CsYO2 (R-3m)

This crystal was derived from CsLaO2 (R-3m) by replacing La by Y.

VASP relaxed the cell in r2SCAN, with PBE PAW potentials (O, Y_sv, Cs_sv), a 520 eV cutoff, Gaussian smearing of 0.02 eV. That geometry also served for the hybrid HSE06 (VASP).

Computing times, on virtual CPUs of a shared AMD EPYC server
Method | k-points | One run
r2SCAN (VASP) | 8×8×8 | 2.4 min on 1 CPU
LAK (VASP) | 8×8×8 | 6.1 min on 1 CPU
HSE06 (VASP) | 5×5×5 | 6.9 min on 12 CPUs
One run is the wall time to compute the 4-atom cell from scratch, at fixed geometry with those k-points, plus any analysis of its bands, orbitals and charges, which differs between methods.

For the thermal conductivity, force constants were fitted to randomly displaced supercells, with k-meshes of their own, for the phonons' Boltzmann equation with three-phonon, four-phonon and isotope scattering. The crystal is perfect, ordered and at its 0 K volume, and conduction and scattering by electrons are left out. With r2SCAN or PBEsol, half of about 90 measured crystals came within a fifth and nine in ten within a factor of 2, not counting the softest and most anharmonic, for which no value is given. Where no program gave Born charges under r2SCAN, PBEsol's were used, which in eleven tests changed a value by up to 4%.

The crystal is trigonal (R-3m). Its primitive cell in JSON:
{"lattice_angstrom": [[-1.7683, 3.0629, 0.0], [1.7683, 3.0629, 0.0], [-1.7683, -1.021, -6.8533]], "species": ["O", "O", "Cs", "Y"], "fractional": [[0.2213, 0.5574, 0.3361], [0.7787, 0.4426, 0.6639], [0.0, 0.0, 0.0], [0.5, 0.0, 0.5]]}

Property | r2SCAN | HSE06
Band gap (eV) | 3.05 | 3.98
Formation energy (eV/atom) | −2.936 | n/a
Volume per atom (Å³) | 18.56 | n/a
Mean lattice thermal conductivity at 300 K (W/(m K)) | 6.74 | n/a

In r2SCAN the gap is indirect; the valence edge is mainly O p; the conduction edge is mainly Cs d and Y d.

At 0 K, r2SCAN finds no imaginary vibration at the zone centre, though the machine-learned potential PET-MAD-S 1.6 finds a vibration that is very soft or unstable.